Crystal record: MgIn2AlSn2 (Ibam)

MgIn2AlSn2 was built from MgIn2GaSn2 (Ibam) by replacing Ga by Al.

Method
We optimised the atoms and lattice with plane-wave r2SCAN in our DFT code, keeping the symmetry. We then ran SOGGA11 (VASP) on the result. For comparison we relaxed it with PBEsol (our DFT code) and the machine-learned potential PET-OMat-S.

Computing times, on virtual CPUs of a shared AMD EPYC server
Method | k-points | One run
r2SCAN (our DFT code) | 6×6×6 | 1.7 min on 1 CPU
PBEsol (our DFT code) | 6×6×6 | 57 s on 1 CPU
SOGGA11 (VASP) | 6×6×6 | not given
HSE06 (our DFT code) | 6×6×6 | 96 s on 12 CPUs
PET-OMat-S | n/a | under 1 s on 1 CPU
One run is the wall time to compute the 12-atom cell from scratch, at fixed geometry with those k-points, plus any analysis of its bands, orbitals and charges, which differs between methods.

SOGGA11 is a GGA of the Minnesota family, which keeps the gradient expansion to second order and was otherwise fitted to molecules. The density of states is a broadened average over interpolated bands, and can be 20% or more from the value at the Fermi level itself.

Properties
Property | r2SCAN | PBEsol | PET-OMat-S | SOGGA11
Formation energy (eV/atom) | 0.023 | −0.013 | −0.004 | n/a
Volume per atom (Å³) | 25.09 | 24.59 | 26.38 | n/a
Bulk modulus (GPa) | n/a | 43 | 39 | n/a
Density of states within 0.4 eV of E_F (states/eV per atom) | 0.30 | 0.35 | n/a | 0.34
Highest phonon at Γ (cm⁻¹) | n/a | 237 | 212 | n/a

It has no band gap in r2SCAN. It has none in HSE06 either. With 7×7×7 k-points in place of 6×6×6, r2SCAN gives a density of states within 0.4 eV of E_F of 0.34 states/eV per atom.

Stability
At 0 K, PBEsol finds no imaginary vibration at the zone centre. In r2SCAN it is unstable against its elements.

Structure
The crystal is orthorhombic (Ibam). Its primitive cell in fractional coordinates:
a, b, c = 6.549, 6.518, 8.432 Å; α, β, γ = 67.26°, 112.85°, 90°
Mg 0 0.25 0
Mg 0 0.75 0
Al 0.5 0.25 0
Al 0.5 0.75 0
In 0.5981 0.6602 0.6796
In 0.4019 0.3398 0.3204
In 0.9185 0.8398 0.3204
In 0.0815 0.1602 0.6796
Sn 0.3965 0.8719 0.2563
Sn 0.6035 0.1281 0.7437
Sn 0.1402 0.6281 0.7437
Sn 0.8598 0.3719 0.2563